Relaxed structures: LaLuY2O6

Films of LaLuY2O6 with (010) faces were cut to different thicknesses. Each has the bulk's composition, and bare surfaces. Indices refer to the conventional cell of the ordered crystal (Cm). The in-plane lattice was held at the bulk's, and all atoms relaxed.

The (010) surface of LaLuY2O6 (Cm), 3.6 Å film, relaxed in r2SCAN (VASP):
20
Lattice="11.7863 -0.0404 0 -0.1333 6.5516 0 0 0 14.8219" pbc="T T F"
O 2.416 5.361 5.714
Y 1.763 0.834 5.988
O 3.868 1.132 6.205
O 11.217 3.645 6.4
O 9.362 1.029 6.685
Y 9.9 5.431 6.799
La 4.697 5.474 6.784
Lu 1.373 4.405 7.201
O 7.504 5.5 7.211
O 0.138 6.317 7.204
Lu 7.333 1.109 7.621
O 1.677 2.245 7.611
O 6.098 3.021 7.618
Y 4.074 2.176 8.023
La 10.657 2.178 8.038
O 3.402 4.325 8.137
O 5.39 0.39 8.421
O 9.695 4.388 8.617
Y 7.589 4.089 8.834
O 8.376 2.065 9.108

The (010) surface of LaLuY2O6 (Cm), 3.6 Å film, relaxed in PBEsol (VASP):
20
Lattice="11.6473 0.0016 0 -0.1086 6.4803 0 0 0 14.8219" pbc="T T F"
O 2.42 5.311 5.744
Y 1.75 0.847 5.995
O 3.842 1.13 6.234
O 11.112 3.635 6.374
O 9.241 1.055 6.65
La 4.673 5.412 6.815
Y 9.788 5.398 6.767
Lu 1.364 4.375 7.219
O 7.432 5.457 7.184
O 0.139 6.269 7.197
Lu 7.242 1.136 7.603
O 1.663 2.216 7.638
O 6.017 3.03 7.625
La 10.551 2.172 8.007
Y 4.019 2.157 8.055
O 3.363 4.295 8.172
O 5.342 0.394 8.448
O 9.611 4.371 8.588
Y 7.519 4.088 8.827
O 8.298 2.072 9.078

The (010) surface of LaLuY2O6 (Cm), 5.5 Å film, relaxed in r2SCAN (VASP):
30
Lattice="11.7863 -0.0404 0 -0.1333 6.5516 0 0 0 16.6438" pbc="T T F"
O 9.988 0.919 6.063
Y 1.573 1.23 6.44
Lu 7.857 1.165 6.396
O 3.659 1.278 6.361
O 7.622 5.639 6.436
La 4.143 5.58 6.503
Y 10.066 5.334 6.647
O 1.885 5.728 6.568
O 11.566 3.661 6.75
O 6.332 2.779 6.901
O 8.414 1.308 8.322
O 1.537 2.117 8.322
Y 4.747 2.119 8.322
La 10.584 2.094 8.322
O 3.607 4.19 8.322
O 9.234 4.196 8.322
Y 7.119 4.432 8.322
Lu 1.181 4.479 8.322
O 11.297 6.188 8.322
O 5.234 6.41 8.322
O 6.332 2.779 9.743
O 11.566 3.661 9.894
Y 10.066 5.334 9.997
La 4.143 5.58 10.141
O 1.885 5.728 10.075
Y 1.573 1.23 10.203
Lu 7.857 1.165 10.248
O 7.622 5.639 10.208
O 3.659 1.278 10.283
O 9.988 0.919 10.58

The (010) surface of LaLuY2O6 (Cm), 5.5 Å film, relaxed in PBEsol (VASP):
30
Lattice="11.6473 0.0016 0 -0.1086 6.4803 0 0 0 16.6438" pbc="T T F"
O 9.865 0.926 6.097
O 3.628 1.316 6.308
Lu 7.753 1.152 6.412
Y 1.55 1.33 6.407
La 4.074 5.573 6.505
O 7.606 5.564 6.47
Y 9.992 5.267 6.646
O 1.832 5.742 6.562
O 11.524 3.571 6.74
O 6.227 2.772 6.905
O 8.284 1.392 8.322
La 10.48 2.046 8.322
O 1.631 2.087 8.322
Y 4.645 2.136 8.322
O 9.193 4.128 8.322
O 3.525 4.207 8.322
Y 7.078 4.344 8.322
Lu 1.2 4.452 8.322
O 11.146 6.104 8.322
O 5.158 6.391 8.322
O 6.227 2.772 9.739
O 11.524 3.571 9.904
Y 9.992 5.267 9.998
La 4.074 5.573 10.139
O 1.832 5.742 10.082
Lu 7.753 1.152 10.232
Y 1.55 1.33 10.237
O 7.606 5.564 10.174
O 3.628 1.316 10.336
O 9.865 0.926 10.547
